Relaxed structures: CsZnAs

One point defect at a time was put into CsZnAs: Zn-on-As antisite; F interstitial. The perfect cell has 24 atoms. Its lattice was held, and the atoms relaxed.

CsZnAs (P63/mmc), relaxed in BLYP (SIESTA):
{"group": "P6_3/mmc", "cell": {"a": 4.413, "c": 11.849}, "sites": [["As", "2d", "1/3", "2/3", 0.75], ["Cs", "2a", 0, 0, 0], ["Zn", "2c", "1/3", "2/3", 0.25]]}

A neutral Zn-on-As antisite in CsZnAs (P63/mmc), 24-atom cell, spin-polarized, relaxed in r2SCAN (VASP):
{"group": "P-6m2", "cell": {"a": 8.503, "c": 11.817}, "sites": [["As", "1e", "2/3", "1/3", 0], ["As", "3j", 0.1667, 0.3334, 0], ["As", "3k", 0.5011, 0.0023, 0.5], ["Cs", "2h", "1/3", "2/3", 0.2504], ["Cs", "6n", 0.3369, 0.1684, 0.2475], ["Zn", "1a", 0, 0, 0], ["Zn", "1b", 0, 0, 0.5], ["Zn", "1f", "2/3", "1/3", 0.5], ["Zn", "3j", 0.0007, 0.5003, 0], ["Zn", "3k", 0.1692, 0.3384, 0.5]]}

A neutral Zn-on-As antisite in CsZnAs (P63/mmc), 24-atom cell, spin-polarized, relaxed in PBEsol (GPAW):
{"group": "P-6m2", "cell": {"a": 8.459, "c": 11.579}, "sites": [["As", "1e", "2/3", "1/3", 0], ["As", "3j", 0.1666, 0.3332, 0], ["As", "3k", 0.5008, 0.0016, 0.5], ["Cs", "2h", "1/3", "2/3", 0.2503], ["Cs", "6n", 0.3357, 0.1679, 0.2481], ["Zn", "1a", 0, 0, 0], ["Zn", "1b", 0, 0, 0.5], ["Zn", "1f", "2/3", "1/3", 0.5], ["Zn", "3j", 0.0006, 0.5003, 0], ["Zn", "3k", 0.1685, 0.3371, 0.5]]}

A neutral Zn-on-As antisite in CsZnAs (P63/mmc), 24-atom cell, spin-polarized, relaxed in BLYP (SIESTA) (doubtful):
{"group": "P-6m2", "cell": {"a": 8.826, "c": 11.849}, "sites": [["As", "1e", "2/3", "1/3", 0], ["As", "3j", 0.1666, 0.3332, 0], ["As", "3k", 0.5009, 0.0019, 0.5], ["Cs", "2h", "1/3", "2/3", 0.2486], ["Cs", "6n", 0.3339, 0.1669, 0.2473], ["Zn", "1a", 0, 0, 0], ["Zn", "1b", 0, 0, 0.5], ["Zn", "1f", "2/3", "1/3", 0.5], ["Zn", "3j", 0.0007, 0.5003, 0], ["Zn", "3k", 0.1676, 0.3352, 0.5]]}

A neutral F interstitial in CsZnAs (P63/mmc), 24-atom cell, relaxed in r2SCAN (VASP):
{"group": "P3m1", "cell": {"a": 8.503, "c": 11.817}, "sites": [["As", "1a", 0, 0, 0.7632], ["As", "1c", "2/3", "1/3", 0.246], ["As", "3d", 0.0004, 0.5002, 0.7562], ["As", "3d", 0.1684, 0.3368, 0.2444], ["Cs", "1b", "1/3", "2/3", 0.0008], ["Cs", "1b", "1/3", "2/3", 0.5007], ["Cs", "3d", 0.3288, 0.1644, 0.0079], ["Cs", "3d", 0.3507, 0.1754, 0.5026], ["F", "1a", 0, 0, 0.4474], ["Zn", "1a", 0, 0, 0.2741], ["Zn", "1c", "2/3", "1/3", 0.7574], ["Zn", "3d", 0.0026, 0.5013, 0.2497], ["Zn", "3d", 0.1657, 0.3314, 0.7546]]}

A neutral F interstitial in CsZnAs (P63/mmc), 24-atom cell, relaxed in PBEsol (GPAW):
{"group": "P3m1", "cell": {"a": 8.459, "c": 11.579}, "sites": [["As", "1a", 0, 0, 0.7648], ["As", "1c", "2/3", "1/3", 0.246], ["As", "3d", 0.0005, 0.5002, 0.7557], ["As", "3d", 0.1681, 0.3362, 0.2436], ["Cs", "1b", "1/3", "2/3", 0.0008], ["Cs", "1b", "1/3", "2/3", 0.5003], ["Cs", "3d", 0.3291, 0.1646, 0.0083], ["Cs", "3d", 0.3511, 0.1756, 0.5018], ["F", "1a", 0, 0, 0.451], ["Zn", "1a", 0, 0, 0.2737], ["Zn", "1c", "2/3", "1/3", 0.7568], ["Zn", "3d", 0.0026, 0.5013, 0.2499], ["Zn", "3d", 0.1658, 0.3316, 0.7548]]}

A neutral F interstitial in CsZnAs (P63/mmc), 24-atom cell, relaxed in BLYP (SIESTA):
{"group": "P3m1", "cell": {"a": 8.826, "c": 11.849}, "sites": [["As", "1a", 0, 0, 0.777], ["As", "1c", "2/3", "1/3", 0.2499], ["As", "3d", 0.0007, 0.5003, 0.753], ["As", "3d", 0.1681, 0.3362, 0.2407], ["Cs", "1b", "1/3", "2/3", 0.4996], ["Cs", "1b", "1/3", "2/3", 0.9995], ["Cs", "3d", 0.3326, 0.1663, 0.009], ["Cs", "3d", 0.3437, 0.1719, 0.5019], ["F", "1a", 0, 0, 0.4511], ["Zn", "1a", 0, 0, 0.2729], ["Zn", "1c", "2/3", "1/3", 0.7552], ["Zn", "3d", 0.0038, 0.5019, 0.2506], ["Zn", "3d", 0.1649, 0.3298, 0.7549]]}
